Crystal record: Sc3Hf3Ti2N8 (R-3m)

Sc3Hf3Ti2N8 was modelled from Sc3Hf5N8 (R-3m) by replacing 40% of the Hf by Ti in an ordered pattern.

VASP relaxed the cell in r2SCAN, with PBE PAW potentials (N, Sc_sv, Ti_sv, Hf_pv), a 520 eV cutoff, Gaussian smearing of 0.1 eV. A copy was also relaxed with the machine-learned potential SevenNet-0.

Computing times, on virtual CPUs of a shared Intel Xeon server
Method | k-points | One run
r2SCAN (VASP) | 6×6×6 | 2.6 min on 6 CPUs
SevenNet-0 | n/a | under 1 s on 1 CPU
One run is the wall time to compute the 16-atom cell from scratch, at fixed geometry with those k-points, plus any analysis of its bands, orbitals and charges, which differs between methods.

The density of states is a broadened average over interpolated bands, and can be 20% or more from the value at the Fermi level itself.

data_Sc3Hf3Ti2N8
_symmetry_space_group_name_H-M 'R-3m'
_symmetry_Int_Tables_number 166
_cell_length_a 6.294
_cell_length_b 6.294
_cell_length_c 15.419
_cell_angle_alpha 90
_cell_angle_beta 90
_cell_angle_gamma 120
loop_
_atom_site_label
_atom_site_fract_x
_atom_site_fract_y
_atom_site_fract_z
N1 0 0 0.252
N2 0.1678 0.3357 0.0822
Sc1 0 0.5 0.5
Ti1 0 0 0
Ti2 0 0 0.5
Hf1 0 0.5 0

Property | Method and value
Formation energy (eV/atom) | r2SCAN gives −2.093, SevenNet-0 gives −1.891
Volume per atom (Å³) | r2SCAN gives 11.02, SevenNet-0 gives 11.14
Bulk modulus (GPa) | SevenNet-0 gives 253
Density of states within 0.4 eV of E_F (states/eV per atom) | r2SCAN gives 0.32

It has no band gap in r2SCAN.

At 0 K, SevenNet-0 finds no imaginary vibration at the zone centre. Its r2SCAN energy of mixing from Sc3Hf5N8 and Sc3Ti5N8 in the R-3m structure is +15 meV/atom.